Relaxed structures: Ta10Ge3Si3

One point defect at a time was put into Ta10Ge3Si3: Ge vacancy (next to 1 Si and 8 Ta); Ta vacancy (next to 2 Ge, 3 Si and 6 Ta). The perfect cell has 32 atoms. Its lattice was held, and the atoms relaxed.

Ta10Ge3Si3 (Fmm2), relaxed in PBE (GPAW):
{"group": "Fmm2", "cell": {"a": 9.353, "b": 12.047, "c": 9.352}, "sites": [["Ge", "4a", 0, 0, 0.3652], ["Ge", "8d", 0.1352, 0, 0.0001], ["Si", "4a", 0, 0, 0.6323], ["Si", "8b", 0.25, 0.25, 0.2515], ["Ta", "8c", 0, 0.1524, 0.8341], ["Ta", "8c", 0, 0.1556, 0.1618], ["Ta", "8d", 0.2478, 0, 0.7488], ["Ta", "16e", 0.1618, 0.1542, 0.5024]]}

A neutral Ge vacancy (next to 1 Si and 8 Ta) in Ta10Ge3Si3 (Fmm2), 32-atom cell, relaxed in PBE (GPAW):
{"group": "Cmm2", "cell": {"a": 9.353, "b": 12.047, "c": 9.352}, "sites": [["Ge", "2b", 0, 0.5, 0.8677], ["Ge", "4d", 0.1342, 0, 0.0013], ["Ge", "4d", 0.1367, 0.5, 0.4992], ["Si", "2a", 0, 0, 0.6141], ["Si", "2b", 0, 0.5, 0.1378], ["Si", "4c", 0.25, 0.25, 0.2513], ["Si", "4c", 0.25, 0.25, 0.7488], ["Ta", "4d", 0.2438, 0, 0.2523], ["Ta", "4d", 0.2466, 0, 0.7488], ["Ta", "4e", 0, 0.1489, 0.1723], ["Ta", "4e", 0, 0.1499, 0.8317], ["Ta", "4e", 0, 0.3459, 0.3369], ["Ta", "4e", 0, 0.3464, 0.6637], ["Ta", "8f", 0.1597, 0.153, 0.498], ["Ta", "8f", 0.1621, 0.3464, 0.0026]]}

A neutral Ta vacancy (next to 2 Ge, 3 Si and 6 Ta) in Ta10Ge3Si3 (Fmm2), 32-atom cell, relaxed in PBE (GPAW):
31
Lattice="4.6767 -6.0233 0 4.6767 6.0233 0 0 0 9.3517" pbc="T T T"
Ge 1.261 0.007 0.001
Ge 4.659 0.025 1.261
Ta 4.698 -4.178 1.548
Ta 4.683 4.197 1.546
Ta 7.018 0.065 2.314
Si 7.02 3.001 2.318
Si 7.051 -2.95 2.393
Ta 2.306 0.043 2.356
Ta 4.634 -1.852 3.149
Ta 4.711 1.871 3.168
Si 9.304 -0.059 3.455
Ta 1.543 -1.851 4.651
Ge 6.164 -0.322 4.675
Ge 3.462 0.05 4.677
Ta 7.791 1.81 4.652
Ta 1.458 1.876 4.663
Ge 4.604 5.917 5.891
Ta 4.644 -1.819 6.24
Ta 4.709 1.829 6.224
Si 7.049 -2.958 6.95
Ta 2.335 0.038 7.016
Si 7.019 3.003 7.004
Ta 6.969 0.06 7.057
Ta 4.696 -4.165 7.817
Ta 4.688 4.151 7.859
Si 4.651 0.025 8.112
Ta 3.148 -1.834 9.332
Ta 6.172 -1.849 9.332
Ge 8.091 0.017 9.349
Ta 3.13 1.861 9.334
Ta 6.176 1.867 9.332
